Relaxed structures: Nb2Ti2GeSi

In Nb2Ti2GeSi, every Ti atom was replaced by V, Hf or Ta. Each began in the structure of Nb2Ti2GeSi, and the atoms and the lattice relaxed within its symmetry.

Nb2Ti2GeSi (P4mm), relaxed in BEEF-vdW (VASP):
{"group": "P4mm", "cell": {"a": 3.638, "c": 7.336}, "sites": [["Ge", "1a", 0, 0, 0.3811], ["Nb", "1a", 0, 0, 0.0092], ["Nb", "1b", 0.5, 0.5, 0.2719], ["Si", "1b", 0.5, 0.5, 0.9099], ["Ti", "2c", 0, 0.5, 0.6506]]}

Nb2Ti2GeSi (P4mm), relaxed in optB86b-vdW (VASP):
{"group": "P4mm", "cell": {"a": 3.623, "c": 7.333}, "sites": [["Ge", "1a", 0, 0, 0.3814], ["Nb", "1a", 0, 0, 0.0097], ["Nb", "1b", 0.5, 0.5, 0.2714], ["Si", "1b", 0.5, 0.5, 0.9097], ["Ti", "2c", 0, 0.5, 0.6505]]}

Nb2Ti2GeSi (P4mm), relaxed in r2SCAN+SOC (our DFT code):
{"group": "P4mm", "cell": {"a": 3.625, "c": 7.314}, "sites": [["Ge", "1a", 0, 0, 0.3812], ["Nb", "1a", 0, 0, 0.0096], ["Nb", "1b", 0.5, 0.5, 0.2721], ["Si", "1b", 0.5, 0.5, 0.9097], ["Ti", "2c", 0, 0.5, 0.6503]]}

Nb2Ti2GeSi (P4mm), relaxed in LDA (SIESTA):
{"group": "P4mm", "cell": {"a": 3.573, "c": 7.233}, "sites": [["Ge", "1a", 0, 0, 0.3809], ["Nb", "1a", 0, 0, 0.0093], ["Nb", "1b", 0.5, 0.5, 0.2724], ["Si", "1b", 0.5, 0.5, 0.9105], ["Ti", "2c", 0, 0.5, 0.65]]}

Nb2V2GeSi (P4mm), relaxed in r2SCAN (our DFT code):
{"group": "P4mm", "cell": {"a": 3.566, "c": 7.075}, "sites": [["Ge", "1a", 0, 0, 0.3877], ["Nb", "1a", 0, 0, 0.0028], ["Nb", "1b", 0.5, 0.5, 0.2794], ["Si", "1b", 0.5, 0.5, 0.9025], ["V", "2c", 0, 0.5, 0.6504]]}

Nb2V2GeSi (P4mm), relaxed in optB86b-vdW (VASP):
{"group": "P4mm", "cell": {"a": 3.571, "c": 7.091}, "sites": [["Ge", "1a", 0, 0, 0.3872], ["Nb", "1a", 0, 0, 0.0022], ["Nb", "1b", 0.5, 0.5, 0.2791], ["Si", "1b", 0.5, 0.5, 0.903], ["V", "2c", 0, 0.5, 0.6508]]}

Nb2V2GeSi (P4mm), relaxed in r2SCAN+SOC (our DFT code):
{"group": "P4mm", "cell": {"a": 3.567, "c": 7.072}, "sites": [["Ge", "1a", 0, 0, 0.3877], ["Nb", "1a", 0, 0, 0.0028], ["Nb", "1b", 0.5, 0.5, 0.2794], ["Si", "1b", 0.5, 0.5, 0.9024], ["V", "2c", 0, 0.5, 0.6505]]}

Nb2V2GeSi (P4mm), relaxed in HSE06 (our DFT code):
{"group": "P4mm", "cell": {"a": 3.549, "c": 7.056}, "sites": [["Ge", "1a", 0, 0, 0.3883], ["Nb", "1a", 0, 0, 0.0043], ["Nb", "1b", 0.5, 0.5, 0.2776], ["Si", "1b", 0.5, 0.5, 0.9017], ["V", "2c", 0, 0.5, 0.6506]]}

Nb2V2GeSi (P4mm), relaxed in LDA (SIESTA):
{"group": "P4mm", "cell": {"a": 3.525, "c": 6.99}, "sites": [["Ge", "1a", 0, 0, 0.3867], ["Nb", "1a", 0, 0, 0.0016], ["Nb", "1b", 0.5, 0.5, 0.2803], ["Si", "1b", 0.5, 0.5, 0.9037], ["V", "2c", 0, 0.5, 0.6504]]}

Nb2Hf2GeSi (P4mm), relaxed in PBEsol (our DFT code):
{"group": "P4mm", "cell": {"a": 3.758, "c": 7.416}, "sites": [["Ge", "1a", 0, 0, 0.3674], ["Hf", "2c", 0, 0.5, 0.6497], ["Nb", "1a", 0, 0, 0.0089], ["Nb", "1b", 0.5, 0.5, 0.2744], ["Si", "1b", 0.5, 0.5, 0.9231]]}

Nb2Hf2GeSi (P4mm), relaxed in optB86b-vdW (VASP):
{"group": "P4mm", "cell": {"a": 3.787, "c": 7.471}, "sites": [["Ge", "1a", 0, 0, 0.3673], ["Hf", "2c", 0, 0.5, 0.6503], ["Nb", "1a", 0, 0, 0.008], ["Nb", "1b", 0.5, 0.5, 0.2742], ["Si", "1b", 0.5, 0.5, 0.9232]]}

Nb2Hf2GeSi (P4mm), relaxed in r2SCAN+SOC (our DFT code):
{"group": "P4mm", "cell": {"a": 3.79, "c": 7.444}, "sites": [["Ge", "1a", 0, 0, 0.3682], ["Hf", "2c", 0, 0.5, 0.6501], ["Nb", "1a", 0, 0, 0.0086], ["Nb", "1b", 0.5, 0.5, 0.2739], ["Si", "1b", 0.5, 0.5, 0.9223]]}

Nb2Hf2GeSi (P4mm), relaxed in HSE06 (our DFT code):
{"group": "P4mm", "cell": {"a": 3.788, "c": 7.429}, "sites": [["Ge", "1a", 0, 0, 0.3672], ["Hf", "2c", 0, 0.5, 0.6501], ["Nb", "1a", 0, 0, 0.0094], ["Nb", "1b", 0.5, 0.5, 0.2729], ["Si", "1b", 0.5, 0.5, 0.9234]]}

Nb2Hf2GeSi (P4mm), relaxed in LDA (SIESTA):
{"group": "P4mm", "cell": {"a": 3.724, "c": 7.378}, "sites": [["Ge", "1a", 0, 0, 0.3672], ["Hf", "2c", 0, 0.5, 0.65], ["Nb", "1a", 0, 0, 0.0082], ["Nb", "1b", 0.5, 0.5, 0.2745], ["Si", "1b", 0.5, 0.5, 0.9234]]}

Nb2Ta2GeSi (P4mm), relaxed in r2SCAN (our DFT code):
{"group": "P4mm", "cell": {"a": 3.754, "c": 7.207}, "sites": [["Ge", "1a", 0, 0, 0.3701], ["Nb", "1a", 0, 0, 0.0014], ["Nb", "1b", 0.5, 0.5, 0.2831], ["Si", "1b", 0.5, 0.5, 0.9193], ["Ta", "2c", 0, 0.5, 0.6497]]}

Nb2Ta2GeSi (P4mm), relaxed in PBEsol (our DFT code):
{"group": "P4mm", "cell": {"a": 3.729, "c": 7.172}, "sites": [["Ge", "1a", 0, 0, 0.3691], ["Nb", "1a", 0, 0, 0.0009], ["Nb", "1b", 0.5, 0.5, 0.2841], ["Si", "1b", 0.5, 0.5, 0.9202], ["Ta", "2c", 0, 0.5, 0.6494]]}

Nb2Ta2GeSi (P4mm), relaxed in BEEF-vdW (VASP):
{"group": "P4mm", "cell": {"a": 3.774, "c": 7.232}, "sites": [["Ge", "1a", 0, 0, 0.3694], ["Nb", "1a", 0, 0, 0.0003], ["Nb", "1b", 0.5, 0.5, 0.2837], ["Si", "1b", 0.5, 0.5, 0.9199], ["Ta", "2c", 0, 0.5, 0.6499]]}

Nb2Ta2GeSi (P4mm), relaxed in optB86b-vdW (VASP):
{"group": "P4mm", "cell": {"a": 3.757, "c": 7.228}, "sites": [["Ge", "1a", 0, 0, 0.3689], ["Nb", "1a", 0, 0, 0.0003], ["Nb", "1b", 0.5, 0.5, 0.2837], ["Si", "1b", 0.5, 0.5, 0.9203], ["Ta", "2c", 0, 0.5, 0.65]]}

Nb2Ta2GeSi (P4mm), relaxed in r2SCAN+SOC (our DFT code):
{"group": "P4mm", "cell": {"a": 3.754, "c": 7.202}, "sites": [["Ge", "1a", 0, 0, 0.3705], ["Nb", "1a", 0, 0, 0.0012], ["Nb", "1b", 0.5, 0.5, 0.2834], ["Si", "1b", 0.5, 0.5, 0.9189], ["Ta", "2c", 0, 0.5, 0.6497]]}

Nb2Ta2GeSi (P4mm), relaxed in HSE06 (our DFT code):
{"group": "P4mm", "cell": {"a": 3.744, "c": 7.195}, "sites": [["Ge", "1a", 0, 0, 0.3703], ["Nb", "1a", 0, 0, 0.0026], ["Nb", "1b", 0.5, 0.5, 0.2817], ["Si", "1b", 0.5, 0.5, 0.9192], ["Ta", "2c", 0, 0.5, 0.6497]]}

Nb2Ta2GeSi (P4mm), relaxed in LDA (SIESTA):
{"group": "P4mm", "cell": {"a": 3.7, "c": 7.142}, "sites": [["Ge", "1a", 0, 0, 0.3685], ["Nb", "1a", 0, 0, 0.0005], ["Nb", "1b", 0.5, 0.5, 0.2839], ["Si", "1b", 0.5, 0.5, 0.9208], ["Ta", "2c", 0, 0.5, 0.6498]]}

Nb2Hf2GeSi (P4mm), held on the lattice of Nb2Ti2GeSi, relaxed in r2SCAN (our DFT code):
{"group": "P4mm", "cell": {"a": 3.626, "c": 7.312}, "sites": [["Ge", "1a", 0, 0, 0.3677], ["Hf", "2c", 0, 0.5, 0.6496], ["Nb", "1a", 0, 0, 0.0106], ["Nb", "1b", 0.5, 0.5, 0.2728], ["Si", "1b", 0.5, 0.5, 0.923]]}

Nb2Hf2GeSi (P4mm), held on the lattice of Nb2Ti2GeSi, relaxed in PBEsol (our DFT code):
{"group": "P4mm", "cell": {"a": 3.596, "c": 7.277}, "sites": [["Ge", "1a", 0, 0, 0.3669], ["Hf", "2c", 0, 0.5, 0.6492], ["Nb", "1a", 0, 0, 0.0105], ["Nb", "1b", 0.5, 0.5, 0.2735], ["Si", "1b", 0.5, 0.5, 0.9239]]}

Nb2Hf2GeSi (P4mm), held on the lattice of Nb2Ti2GeSi, relaxed in optB86b-vdW (VASP):
{"group": "P4mm", "cell": {"a": 3.623, "c": 7.333}, "sites": [["Ge", "1a", 0, 0, 0.3668], ["Hf", "2c", 0, 0.5, 0.6497], ["Nb", "1a", 0, 0, 0.0098], ["Nb", "1b", 0.5, 0.5, 0.2731], ["Si", "1b", 0.5, 0.5, 0.924]]}

Nb2Hf2GeSi (P4mm), held on the lattice of Nb2Ti2GeSi, relaxed in r2SCAN+SOC (our DFT code):
{"group": "P4mm", "cell": {"a": 3.625, "c": 7.314}, "sites": [["Ge", "1a", 0, 0, 0.3678], ["Hf", "2c", 0, 0.5, 0.6496], ["Nb", "1a", 0, 0, 0.0107], ["Nb", "1b", 0.5, 0.5, 0.2727], ["Si", "1b", 0.5, 0.5, 0.9229]]}

Nb2Hf2GeSi (P4mm), held on the lattice of Nb2Ti2GeSi, relaxed in HSE06 (our DFT code):
{"group": "P4mm", "cell": {"a": 3.613, "c": 7.288}, "sites": [["Ge", "1a", 0, 0, 0.3669], ["Hf", "2c", 0, 0.5, 0.6495], ["Nb", "1a", 0, 0, 0.0112], ["Nb", "1b", 0.5, 0.5, 0.2721], ["Si", "1b", 0.5, 0.5, 0.9239]]}

Nb2Hf2GeSi (P4mm), held on the lattice of Nb2Ti2GeSi, relaxed in LDA (SIESTA):
{"group": "P4mm", "cell": {"a": 3.573, "c": 7.233}, "sites": [["Ge", "1a", 0, 0, 0.3669], ["Hf", "2c", 0, 0.5, 0.6495], ["Nb", "1a", 0, 0, 0.0097], ["Nb", "1b", 0.5, 0.5, 0.2735], ["Si", "1b", 0.5, 0.5, 0.9241]]}
